Relaxed structures: TiCuB

In TiCuB, every Cu atom was replaced by Li, Ag or Au. Each began in the structure of TiCuB, and the atoms and the lattice relaxed within its symmetry.

TiCuB (Cmcm), relaxed in BEEF-vdW (VASP):
{"group": "Cmcm", "cell": {"a": 3.273, "b": 13.417, "c": 3.024}, "sites": [["B", "4c", 0, 0.4667, 0.25], ["Cu", "4c", 0, 0.2961, 0.25], ["Ti", "4c", 0, 0.0909, 0.25]]}

TiCuB (Cmcm), relaxed in r2SCAN+SOC (our DFT code):
{"group": "Cmcm", "cell": {"a": 3.252, "b": 13.24, "c": 3.008}, "sites": [["B", "4c", 0, 0.466, 0.25], ["Cu", "4c", 0, 0.2951, 0.25], ["Ti", "4c", 0, 0.0922, 0.25]]}

TiCuB (Cmcm), relaxed in optB88-vdW (CP2K):
{"group": "Cmcm", "cell": {"a": 3.281, "b": 13.358, "c": 3.021}, "sites": [["B", "4c", 0, 0.4671, 0.25], ["Cu", "4c", 0, 0.2956, 0.25], ["Ti", "4c", 0, 0.0918, 0.25]]}

TiLiB (Cmcm), relaxed in PBEsol (our DFT code):
{"group": "Cmcm", "cell": {"a": 3.267, "b": 15.895, "c": 2.978}, "sites": [["B", "4c", 0, 0.4718, 0.75], ["Li", "4c", 0, 0.3028, 0.75], ["Ti", "4c", 0, 0.0737, 0.75]]}

TiLiB (Cmcm), relaxed in BEEF-vdW (VASP) (doubtful: it relaxed to a cell whose proportions differ from the given one's by over 8%):
{"group": "Cmcm", "cell": {"a": 3.344, "b": 14.882, "c": 3.009}, "sites": [["B", "4c", 0, 0.4692, 0.75], ["Li", "4c", 0, 0.2994, 0.75], ["Ti", "4c", 0, 0.0787, 0.75]]}

TiLiB (Cmcm), relaxed in r2SCAN+SOC (our DFT code):
{"group": "Cmcm", "cell": {"a": 3.289, "b": 16.364, "c": 2.982}, "sites": [["B", "4c", 0, 0.4725, 0.75], ["Li", "4c", 0, 0.3031, 0.75], ["Ti", "4c", 0, 0.0718, 0.75]]}

TiLiB (Cmcm), relaxed in HSE06 (our DFT code):
{"group": "Cmcm", "cell": {"a": 3.276, "b": 16.424, "c": 2.959}, "sites": [["B", "4c", 0, 0.4725, 0.75], ["Li", "4c", 0, 0.3037, 0.75], ["Ti", "4c", 0, 0.0711, 0.75]]}

TiAgB (Cmcm), relaxed in PBEsol (our DFT code):
{"group": "Cmcm", "cell": {"a": 3.302, "b": 14.635, "c": 3.054}, "sites": [["Ag", "4c", 0, 0.3044, 0.25], ["B", "4c", 0, 0.4702, 0.25], ["Ti", "4c", 0, 0.0806, 0.25]]}

TiAgB (Cmcm), relaxed in BEEF-vdW (VASP):
{"group": "Cmcm", "cell": {"a": 3.325, "b": 15.285, "c": 3.069}, "sites": [["Ag", "4c", 0, 0.3062, 0.25], ["B", "4c", 0, 0.4717, 0.25], ["Ti", "4c", 0, 0.0776, 0.25]]}

TiAgB (Cmcm), relaxed in r2SCAN+SOC (our DFT code):
{"group": "Cmcm", "cell": {"a": 3.328, "b": 14.83, "c": 3.062}, "sites": [["Ag", "4c", 0, 0.3043, 0.75], ["B", "4c", 0, 0.4707, 0.75], ["Ti", "4c", 0, 0.0798, 0.75]]}

TiAgB (Cmcm), relaxed in HSE06 (our DFT code):
{"group": "Cmcm", "cell": {"a": 3.313, "b": 14.896, "c": 3.054}, "sites": [["Ag", "4c", 0, 0.3049, 0.75], ["B", "4c", 0, 0.4704, 0.75], ["Ti", "4c", 0, 0.0789, 0.75]]}

TiAuB (Cmcm), relaxed in PBEsol (our DFT code):
{"group": "Cmcm", "cell": {"a": 3.333, "b": 14.407, "c": 3.084}, "sites": [["Au", "4c", 0, 0.3076, 0.25], ["B", "4c", 0, 0.4705, 0.25], ["Ti", "4c", 0, 0.0824, 0.25]]}

TiAuB (Cmcm), relaxed in LDA (GPAW):
{"group": "Cmcm", "cell": {"a": 3.307, "b": 14.371, "c": 3.063}, "sites": [["Au", "4c", 0, 0.3082, 0.25], ["B", "4c", 0, 0.471, 0.25], ["Ti", "4c", 0, 0.0822, 0.25]]}

TiAuB (Cmcm), relaxed in BEEF-vdW (VASP):
{"group": "Cmcm", "cell": {"a": 3.343, "b": 15.017, "c": 3.095}, "sites": [["Au", "4c", 0, 0.3098, 0.75], ["B", "4c", 0, 0.472, 0.75], ["Ti", "4c", 0, 0.0794, 0.75]]}

TiAuB (Cmcm), relaxed in r2SCAN+SOC (our DFT code):
{"group": "Cmcm", "cell": {"a": 3.365, "b": 14.453, "c": 3.094}, "sites": [["Au", "4c", 0, 0.3075, 0.25], ["B", "4c", 0, 0.4707, 0.25], ["Ti", "4c", 0, 0.0826, 0.25]]}

TiAuB (Cmcm), relaxed in HSE06 (our DFT code):
{"group": "Cmcm", "cell": {"a": 3.33, "b": 14.628, "c": 3.08}, "sites": [["Au", "4c", 0, 0.3082, 0.75], ["B", "4c", 0, 0.4705, 0.75], ["Ti", "4c", 0, 0.0806, 0.75]]}

TiAuB (Cmcm), relaxed in optB88-vdW (CP2K):
{"group": "Cmcm", "cell": {"a": 3.374, "b": 14.702, "c": 3.095}, "sites": [["Au", "4c", 0, 0.3085, 0.25], ["B", "4c", 0, 0.472, 0.25], ["Ti", "4c", 0, 0.0817, 0.25]]}

TiAuB (Cmcm), held on the lattice of TiCuB, relaxed in r2SCAN (our DFT code):
{"group": "Cmcm", "cell": {"a": 3.252, "b": 13.24, "c": 3.007}, "sites": [["Au", "4c", 0, 0.3048, 0.75], ["B", "4c", 0, 0.4697, 0.75], ["Ti", "4c", 0, 0.0857, 0.75]]}

TiAuB (Cmcm), held on the lattice of TiCuB, relaxed in PBEsol (our DFT code):
{"group": "Cmcm", "cell": {"a": 3.225, "b": 13.169, "c": 3.0}, "sites": [["Au", "4c", 0, 0.3048, 0.25], ["B", "4c", 0, 0.4694, 0.25], ["Ti", "4c", 0, 0.0859, 0.25]]}

TiAuB (Cmcm), held on the lattice of TiCuB, relaxed in BEEF-vdW (VASP):
{"group": "Cmcm", "cell": {"a": 3.273, "b": 13.419, "c": 3.024}, "sites": [["Au", "4c", 0, 0.3056, 0.25], ["B", "4c", 0, 0.47, 0.25], ["Ti", "4c", 0, 0.0848, 0.25]]}

TiAuB (Cmcm), held on the lattice of TiCuB, relaxed in r2SCAN+SOC (our DFT code):
{"group": "Cmcm", "cell": {"a": 3.252, "b": 13.24, "c": 3.008}, "sites": [["Au", "4c", 0, 0.3048, 0.75], ["B", "4c", 0, 0.4695, 0.75], ["Ti", "4c", 0, 0.0859, 0.75]]}

TiAuB (Cmcm), held on the lattice of TiCuB, relaxed in HSE06 (our DFT code):
{"group": "Cmcm", "cell": {"a": 3.257, "b": 13.294, "c": 3.001}, "sites": [["Au", "4c", 0, 0.3048, 0.75], ["B", "4c", 0, 0.4695, 0.75], ["Ti", "4c", 0, 0.0851, 0.75]]}
